HfNbO4 (C2/m)

This crystal was built from HfTiO4 (C2/m; itself made from TiO2 by substitution) by replacing Ti by Nb.

We optimised the atoms and lattice with plane-wave PBE, keeping the symmetry. For comparison we relaxed it with the machine-learned potential MACE-MPA-0.

Computing times, on virtual CPUs of a shared Intel Xeon (Granite Rapids) server
Method | k-points | One run
PBE | 8×8×4 | 2.9 min on 1 CPU
r2SCAN | 8×8×4 | 3.3 min on 1 CPU
MACE-MPA-0 | n/a | under 1 s on 1 CPU
One run is the wall time to compute the 12-atom cell from scratch, at fixed geometry with those k-points, plus any analysis of its bands, orbitals and charges, which differs between methods.

The density of states is a broadened average over interpolated bands, and can be 20% or more from the value at the Fermi level itself.

The crystal is monoclinic (C2/m). Its primitive cell in extended XYZ format, in Å:
12
Lattice="1.9566 -4.9954 -2.0533 1.9566 -4.9954 2.0533 -7.8881 -0.0042 0" pbc="T T T"
O -2.971 -3.343 0
O -4.984 -0.871 0
O 1.009 -9.123 0
O -4.942 -6.493 0
O 0.967 -3.502 0
O -0.913 -0.87 0
O -3.062 -9.125 0
O -1.004 -6.652 0
Nb 2.952 -8.526 0
Nb -6.927 -1.469 0
Hf -1.066 -8.741 0
Hf -2.909 -1.254 0

Formation energy (eV/atom): PBE gives −2.958
Volume per atom (Å³): PBE gives 13.49, MACE-MPA-0 gives 13.60
Density of states within 0.4 eV of E_F (states/eV per atom): PBE gives 0.14

It has no band gap in PBE, and the states at the Fermi level are mainly Nb d and O p.

At 0 K, MACE-MPA-0 finds it unstable, with imaginary vibration at the zone centre (down to 85i cm⁻¹).